Relaxed structures: Sr2N2I

In Sr2N2I, one N atom in 12 was replaced by O or P. All runs used one cell of 30 atoms, in which the atoms and the lattice relaxed.

Sr2N2I (C2/c), relaxed in r2SCAN:
{"group": "C2/c", "cell": {"a": 15.817, "b": 4.27, "c": 7.005, "beta": 100.69}, "sites": [["I", "4e", 0, 0.2706, 0.75], ["N", "8f", 0.2274, 0.3662, 0.5261], ["Sr", "8f", 0.1601, 0.2036, 0.1573]]}

Sr2N2I (C2/c), relaxed in PBEsol:
{"group": "C2/c", "cell": {"a": 15.584, "b": 4.209, "c": 6.917, "beta": 100.47}, "sites": [["I", "4e", 0, 0.2783, 0.75], ["N", "8f", 0.2273, 0.3678, 0.5259], ["Sr", "8f", 0.1593, 0.1989, 0.155]]}

Sr2N2I (C2/c), relaxed in r2SCAN+D3(BJ):
{"group": "C2/c", "cell": {"a": 15.721, "b": 4.236, "c": 6.961, "beta": 100.71}, "sites": [["I", "4e", 0, 0.2742, 0.75], ["N", "8f", 0.2269, 0.3661, 0.5259], ["Sr", "8f", 0.1595, 0.2009, 0.1572]]}

Sr2N2I (started in C2/c), relaxed in HSE06:
{"group": "P-1", "cell": {"a": 4.265, "b": 6.976, "c": 8.252, "alpha": 79.1, "beta": 75.04, "gamma": 89.94}, "sites": [["I", "2i", 0.2653, 0.25, 0], ["N", "2i", 0.1334, 0.4728, 0.453], ["N", "2i", 0.4139, 0.9728, 0.4529], ["Sr", "2i", 0.0581, 0.8355, 0.3187], ["Sr", "2i", 0.3767, 0.6646, 0.6814]]}

Sr2N2I (started in C2/c), relaxed in HISS:
{"group": "P-1", "cell": {"a": 4.249, "b": 6.946, "c": 8.239, "alpha": 100.94, "beta": 104.94, "gamma": 90.06}, "sites": [["I", "2i", 0.2653, 0.75, 0.9999], ["N", "2i", 0.1328, 0.9731, 0.5473], ["N", "2i", 0.4141, 0.4729, 0.547], ["Sr", "2i", 0.057, 0.3347, 0.6812], ["Sr", "2i", 0.3759, 0.165, 0.3189]]}

O substituting for N in Sr2N2I (C2/c), 1 in 12, relaxed in r2SCAN:
30
Lattice="1.303 -4.2766 -6.8687 6.6047 -2.1274 6.8516 -7.9086 -6.4051 0.0042" pbc="T T T"
Sr -4.284 -9.785 -5.788
I 0.988 -5.431 -5.15
Sr -1.664 -7.725 -4.505
N -2.92 -10.082 -3.61
N -2.906 -5.905 -3.602
N -3.715 -9.085 -3.255
Sr -4.96 -7.282 -2.344
Sr 2.952 -5.09 -2.313
I 0.361 -7.4 -1.73
I 0.308 -3.112 -1.714
Sr -2.318 -9.408 -1.099
Sr -2.31 -5.183 -1.085
N -3.584 -6.976 -0.16
N 4.373 -4.841 -0.215
N -4.376 -7.955 0.202
N 3.544 -5.824 0.161
N -4.316 -3.703 0.157
Sr 2.34 -7.669 1.069
Sr 2.351 -3.431 1.095
I -0.323 -9.674 1.698
I -0.313 -5.443 1.707
Sr 4.952 -5.462 2.298
Sr -3.034 -7.717 2.394
N 3.762 -3.688 3.249
N 2.917 -7.048 3.596
O 2.748 -2.681 3.638
Sr 1.769 -5.091 4.438
I -0.978 -7.363 5.14
Sr 4.256 -2.969 5.741
N 3.064 -4.838 6.662

O substituting for N in Sr2N2I (C2/c), 1 in 12, relaxed in PBEsol:
30
Lattice="1.2723 -4.2134 -6.7868 6.5203 -2.1018 6.7869 -7.7906 -6.3128 -0.0074" pbc="T T T"
Sr -4.234 -9.669 -5.741
I 0.958 -5.38 -5.09
Sr -1.635 -7.628 -4.437
N -2.879 -9.945 -3.566
N -2.867 -5.825 -3.567
N -3.663 -8.948 -3.221
Sr -4.895 -7.154 -2.344
Sr 2.897 -5 -2.299
I 0.354 -7.264 -1.706
I 0.305 -3.036 -1.692
Sr -2.274 -9.254 -1.07
Sr -2.27 -5.082 -1.063
N -3.528 -6.866 -0.163
N 4.308 -4.77 -0.202
N -4.301 -7.851 0.196
N 3.49 -5.745 0.167
N -4.248 -3.664 0.151
Sr 2.297 -7.581 1.053
Sr 2.309 -3.398 1.076
I -0.315 -9.571 1.682
I -0.306 -5.399 1.687
Sr 4.883 -5.409 2.31
Sr -2.966 -7.621 2.377
N 3.709 -3.637 3.226
N 2.881 -6.938 3.56
O 2.721 -2.638 3.598
Sr 1.732 -5.017 4.383
I -0.951 -7.229 5.084
Sr 4.216 -2.917 5.697
N 3.027 -4.767 6.592

O substituting for N in Sr2N2I (C2/c), 1 in 12, relaxed in r2SCAN+D3(BJ):
30
Lattice="1.2965 -4.2417 -6.8284 6.563 -2.1125 6.8112 -7.8585 -6.353 0.0062" pbc="T T T"
Sr -4.266 -9.715 -5.753
I 0.983 -5.402 -5.121
Sr -1.639 -7.67 -4.479
N -2.892 -9.998 -3.588
N -2.878 -5.854 -3.579
N -3.697 -9.009 -3.237
Sr -4.938 -7.212 -2.329
Sr 2.929 -5.038 -2.303
I 0.36 -7.326 -1.719
I 0.307 -3.072 -1.703
Sr -2.294 -9.318 -1.091
Sr -2.286 -5.129 -1.078
N -3.553 -6.92 -0.157
N 4.353 -4.803 -0.213
N -4.354 -7.892 0.201
N 3.517 -5.78 0.159
N -4.296 -3.672 0.157
Sr 2.316 -7.623 1.065
Sr 2.329 -3.415 1.089
I -0.323 -9.612 1.69
I -0.312 -5.417 1.698
Sr 4.927 -5.439 2.288
Sr -3.003 -7.664 2.381
N 3.744 -3.664 3.232
N 2.889 -6.993 3.577
O 2.728 -2.661 3.613
Sr 1.746 -5.043 4.416
I -0.97 -7.288 5.111
Sr 4.239 -2.936 5.708
N 3.053 -4.8 6.626

O substituting for N in Sr2N2I (C2/c), 1 in 12, relaxed in HSE06 (doubtful: the cells may differ in a second way, such as a distortion that only some of them made, so their differences needn't come from the stated change):
30
Lattice="1.3243 -4.2766 -6.8255 6.6274 -2.1404 6.8004 -7.9541 -6.42 0.0293" pbc="T T T"
N -3.037 -7.943 -6.648
Sr -4.344 -9.716 -5.686
I 1.005 -5.419 -5.111
Sr -1.659 -7.706 -4.509
N -2.935 -10.083 -3.61
N -2.917 -5.894 -3.549
N -3.742 -9.117 -3.224
Sr -5.022 -7.374 -2.255
Sr 2.964 -5.154 -2.263
I 0.359 -7.437 -1.71
I 0.302 -3.143 -1.7
Sr -2.31 -9.505 -1.139
Sr -2.288 -5.272 -1.095
N -3.607 -7.029 -0.155
N 4.415 -4.857 -0.236
N -4.432 -7.953 0.21
N 3.573 -5.834 0.179
Sr 2.343 -7.609 1.104
Sr 2.384 -3.456 1.085
I -0.319 -9.658 1.693
I -0.317 -5.435 1.713
Sr 5.024 -5.372 2.225
Sr -3.054 -7.694 2.347
N 3.77 -3.685 3.227
N 2.93 -7.092 3.609
O 2.725 -2.748 3.641
Sr 1.788 -5.111 4.457
I -0.989 -7.406 5.109
Sr 4.259 -2.977 5.707
N 3.097 -4.876 6.646

P substituting for N in Sr2N2I (C2/c), 1 in 12, relaxed in r2SCAN:
30
Lattice="1.3788 -4.3912 -7.0273 6.6404 -2.1228 6.9052 -7.9518 -6.4318 -0.0082" pbc="T T T"
Sr -4.207 -10.017 -5.912
I 0.97 -5.477 -5.268
Sr -1.608 -7.737 -4.659
N -2.798 -10.192 -3.736
N -2.896 -5.953 -3.715
N -3.618 -9.251 -3.376
Sr -4.877 -7.363 -2.478
Sr 2.878 -4.971 -2.251
I 0.353 -7.477 -1.804
I 0.248 -3.06 -1.743
Sr -2.223 -9.558 -1.182
Sr -2.302 -5.242 -1.169
N -3.549 -7.069 -0.268
N 4.454 -4.914 -0.24
N -4.282 -8.088 0.066
N 3.597 -5.847 0.147
N -4.348 -3.772 0.195
Sr 2.395 -3.525 0.892
Sr 2.364 -7.704 1.021
I -0.241 -9.781 1.64
I -0.332 -5.436 1.685
Sr -2.921 -7.692 2.303
Sr 5.02 -5.606 2.279
N 3.872 -3.739 3.17
P 2.699 -2.619 3.54
N 2.935 -7.102 3.577
Sr 1.672 -5.283 4.54
I -0.94 -7.455 5.171
Sr 4.279 -2.98 5.91
N 3.037 -4.889 6.737

P substituting for N in Sr2N2I (C2/c), 1 in 12, relaxed in PBEsol:
30
Lattice="1.3318 -4.3328 -6.9411 6.5493 -2.0818 6.8389 -7.8267 -6.3475 -0.0359" pbc="T T T"
Sr -4.167 -9.909 -5.882
I 0.948 -5.445 -5.211
Sr -1.593 -7.666 -4.594
N -2.783 -10.072 -3.695
N -2.859 -5.884 -3.688
N -3.569 -9.105 -3.346
Sr -4.815 -7.236 -2.484
Sr 2.822 -4.839 -2.24
I 0.347 -7.333 -1.796
I 0.228 -2.974 -1.722
Sr -2.184 -9.393 -1.154
Sr -2.273 -5.129 -1.128
N -3.502 -6.957 -0.268
N 4.382 -4.832 -0.226
N -4.216 -7.981 0.06
N 3.542 -5.773 0.138
N -4.28 -3.738 0.175
Sr 2.338 -3.487 0.88
Sr 2.329 -7.635 0.964
I -0.24 -9.677 1.614
I -0.316 -5.396 1.658
Sr -2.863 -7.601 2.29
Sr 4.941 -5.555 2.279
N 3.794 -3.701 3.153
N 2.906 -6.985 3.527
P 2.63 -2.565 3.499
Sr 1.643 -5.191 4.461
I -0.922 -7.32 5.104
Sr 4.223 -2.916 5.848
N 2.995 -4.803 6.655

P substituting for N in Sr2N2I (C2/c), 1 in 12, relaxed in r2SCAN+D3(BJ):
30
Lattice="1.3647 -4.3512 -6.9815 6.5993 -2.1001 6.8632 -7.9061 -6.3808 -0.0103" pbc="T T T"
Sr -4.198 -9.948 -5.874
I 0.965 -5.448 -5.233
Sr -1.592 -7.684 -4.629
N -2.782 -10.109 -3.709
N -2.872 -5.9 -3.691
N -3.609 -9.174 -3.353
Sr -4.862 -7.288 -2.462
Sr 2.846 -4.903 -2.237
I 0.35 -7.396 -1.792
I 0.236 -3.011 -1.732
Sr -2.206 -9.464 -1.174
Sr -2.284 -5.18 -1.16
N -3.524 -7.007 -0.265
N 4.427 -4.871 -0.236
N -4.268 -8.019 0.065
N 3.566 -5.798 0.144
N -4.336 -3.739 0.196
Sr 2.36 -3.495 0.885
Sr 2.339 -7.657 1.013
I -0.245 -9.719 1.628
I -0.328 -5.405 1.674
Sr -2.891 -7.64 2.283
Sr 4.985 -5.575 2.272
N 3.859 -3.693 3.156
P 2.676 -2.584 3.514
N 2.908 -7.032 3.552
Sr 1.644 -5.225 4.515
I -0.941 -7.377 5.138
Sr 4.262 -2.944 5.869
N 3.022 -4.844 6.695

P substituting for N in Sr2N2I (C2/c), 1 in 12, relaxed in HSE06 (doubtful: the cells may differ in a second way, such as a distortion that only some of them made, so their differences needn't come from the stated change):
30
Lattice="1.4457 -4.4899 -7.0752 6.6246 -2.0972 6.84 -7.9701 -6.4641 -0.0062" pbc="T T T"
N -2.924 -8.202 -6.868
Sr -4.253 -10.036 -5.864
I 0.967 -5.494 -5.298
Sr -1.556 -7.729 -4.721
N -2.758 -10.302 -3.844
N -2.863 -6.026 -3.735
N -3.567 -9.392 -3.453
Sr -4.819 -7.473 -2.5
Sr 2.847 -5.162 -2.24
I 0.397 -7.637 -1.866
I 0.265 -3.095 -1.747
Sr -2.154 -9.811 -1.326
Sr -2.132 -5.471 -1.346
Sr 5.627 -7.34 -1.208
N 4.431 -9.34 -0.368
N -3.475 -7.204 -0.338
N 4.479 -4.986 -0.338
N -4.242 -8.159 -0.019
N 3.584 -5.903 0.11
Sr 2.463 -3.585 0.821
Sr 2.295 -7.597 1.08
I -0.209 -9.833 1.557
I -0.368 -5.426 1.65
Sr -2.967 -7.755 2.228
Sr 5.009 -5.562 2.193
N 3.918 -3.64 3.077
P 2.65 -2.603 3.441
N 2.958 -7.152 3.562
Sr 1.715 -5.319 4.481
I -0.923 -7.513 5.11

P substituting for N in Sr2N2I (C2/c), 1 in 12, relaxed in HISS (doubtful: the cells may differ in a second way, such as a distortion that only some of them made, so their differences needn't come from the stated change):
30
Lattice="1.4565 -4.5287 -7.0767 6.5911 -2.0926 6.8101 -7.9361 -6.4839 -0.0105" pbc="T T T"
N -2.874 -8.264 -6.88
Sr -4.235 -10.084 -5.847
I 0.957 -5.495 -5.297
Sr -1.518 -7.727 -4.729
N -2.722 -10.346 -3.858
N -2.827 -6.066 -3.74
N -3.507 -9.439 -3.475
Sr -4.742 -7.45 -2.533
Sr 2.797 -5.259 -2.235
I 0.388 -7.709 -1.87
I 0.283 -3.097 -1.746
Sr -2.116 -9.921 -1.353
Sr -2.077 -5.488 -1.402
Sr 5.552 -7.315 -1.206
N 4.419 -9.394 -0.397
N 4.451 -5.017 -0.374
N -3.441 -7.208 -0.329
N -4.194 -8.16 -0.05
N 3.548 -5.952 0.086
Sr 2.499 -3.635 0.785
Sr 2.265 -7.598 1.094
I -0.192 -9.879 1.535
I -0.387 -5.433 1.635
Sr -2.954 -7.813 2.222
Sr 4.934 -5.614 2.191
N 3.891 -3.633 3.024
P 2.624 -2.597 3.387
N 2.945 -7.169 3.543
Sr 1.733 -5.327 4.426
I -0.914 -7.545 5.086
